Relaxed structures: Fe3MnPtNi

Biaxial strain was applied to Fe3MnPtNi in the (001) plane. Positive strain is tensile. The atoms and the rest of the lattice relaxed, so that the only stress is the imposed one.

Fe3MnPtNi (P4mm), -0.75% biaxial strain in the (001) plane, spin-polarized, relaxed in PBEsol (VASP) (doubtful):
{"group": "P4mm", "cell": {"a": 2.54, "c": 10.705}, "sites": [["Fe", "1a", 0, 0, 0.0167], ["Fe", "1a", 0, 0, 0.3318], ["Fe", "1a", 0, 0, 0.6516], ["Mn", "1b", 0.5, 0.5, 0.1734], ["Ni", "1b", 0.5, 0.5, 0.492], ["Pt", "1b", 0.5, 0.5, 0.8345]]}

Fe3MnPtNi (P4mm), -1.5% biaxial strain in the (001) plane, spin-polarized, relaxed in PBEsol (VASP) (doubtful):
{"group": "P4mm", "cell": {"a": 2.521, "c": 10.777}, "sites": [["Fe", "1a", 0, 0, 0.0167], ["Fe", "1a", 0, 0, 0.3316], ["Fe", "1a", 0, 0, 0.6517], ["Mn", "1b", 0.5, 0.5, 0.1733], ["Ni", "1b", 0.5, 0.5, 0.492], ["Pt", "1b", 0.5, 0.5, 0.8347]]}

Fe3MnPtNi (P4mm), -2.25% biaxial strain in the (001) plane, spin-polarized, relaxed in PBEsol (VASP) (doubtful):
{"group": "P4mm", "cell": {"a": 2.502, "c": 10.848}, "sites": [["Fe", "1a", 0, 0, 0.0169], ["Fe", "1a", 0, 0, 0.3313], ["Fe", "1a", 0, 0, 0.6518], ["Mn", "1b", 0.5, 0.5, 0.1733], ["Ni", "1b", 0.5, 0.5, 0.492], ["Pt", "1b", 0.5, 0.5, 0.8348]]}

Fe3MnPtNi (P4mm), -2.25% biaxial strain in the (001) plane, other dimensions held, spin-polarized, relaxed in PBEsol (VASP) (doubtful):
{"group": "P4mm", "cell": {"a": 2.502, "c": 10.631}, "sites": [["Fe", "1a", 0, 0, 0.0178], ["Fe", "1a", 0, 0, 0.3309], ["Fe", "1a", 0, 0, 0.6513], ["Mn", "1b", 0.5, 0.5, 0.1734], ["Ni", "1b", 0.5, 0.5, 0.4916], ["Pt", "1b", 0.5, 0.5, 0.8349]]}
